Relaxed structures: W2S3Te

A uniaxial stress strained W2S3Te along [1-100]. Positive strain is tensile. The atoms and the rest of the lattice relaxed, so that the only stress is the imposed one.

W2S3Te (P3m1), -1.2% uniaxial strain along [1-100], relaxed in PBE+D3(BJ) (VASP):
{"group": "Cm", "cell": {"a": 5.534, "b": 3.241, "c": 12.546, "beta": 90.0}, "sites": [["S", "2a", 0.0013, 0, 0.8896], ["S", "2a", 0.1655, 0.5, 0.12], ["S", "2a", 0.1656, 0.5, 0.3675], ["Te", "2a", 0.0011, 0, 0.611], ["W", "2a", 0.1668, 0.5, 0.7681], ["W", "2a", 0.4997, 0.5, 0.2438]]}

W2S3Te (P3m1), -2.4% uniaxial strain along [1-100], relaxed in PBE+D3(BJ) (VASP):
{"group": "Cm", "cell": {"a": 5.467, "b": 3.249, "c": 12.566, "beta": 90.01}, "sites": [["S", "2a", 0.0029, 0, 0.8898], ["S", "2a", 0.1642, 0.5, 0.1198], ["S", "2a", 0.1643, 0.5, 0.3677], ["Te", "2a", 0.0023, 0, 0.6107], ["W", "2a", 0.1669, 0.5, 0.7681], ["W", "2a", 0.4994, 0.5, 0.2438]]}

W2S3Te (P3m1), -3.6% uniaxial strain along [1-100], relaxed in PBE+D3(BJ) (VASP):
{"group": "Cm", "cell": {"a": 5.399, "b": 3.259, "c": 12.583, "beta": 90.01}, "sites": [["S", "2a", 0.0044, 0, 0.8901], ["S", "2a", 0.1629, 0.5, 0.1196], ["S", "2a", 0.163, 0.5, 0.368], ["Te", "2a", 0.0035, 0, 0.6104], ["W", "2a", 0.167, 0.5, 0.7681], ["W", "2a", 0.4992, 0.5, 0.2439]]}

W2S3Te (P3m1), -3.6% uniaxial strain along [1-100], other dimensions held, relaxed in PBE+D3(BJ) (VASP):
{"group": "Cm", "cell": {"a": 5.399, "b": 3.234, "c": 12.525, "beta": 90.0}, "sites": [["S", "2a", 0.0035, 0, 0.1089], ["S", "2a", 0.1637, 0.5, 0.6312], ["S", "2a", 0.1637, 0.5, 0.8813], ["Te", "2a", 0.0029, 0, 0.3905], ["W", "2a", 0.1669, 0.5, 0.2318], ["W", "2a", 0.4994, 0.5, 0.7562]]}
